Relaxed structures from a DFT study of Ge (Fd-3m) with C on 3.12% of the Ge sites (1.4×10²¹ cm⁻³); periodic array of neutral dopants, at the undoped r2SCAN lattice

They can include metastable forms, forms that only their symmetry keeps from distorting, and reference structures, such as a clean host or a free molecule. Many lattices were held, and may come from another functional.

A doped cell (Ge31C), relaxed in r2SCAN on the undoped crystal's lattice:
{"group": "I-43m", "cell": {"a": 11.353}, "sites": [["C", "2a", 0, 0, 0], ["Ge", "6b", 0, 0, 0.5], ["Ge", "8c", 0.1077, 0.1077, 0.8923], ["Ge", "24g", 0.0015, 0.2444, 0.2444], ["Ge", "24g", 0.1246, 0.3719, 0.6281]]}
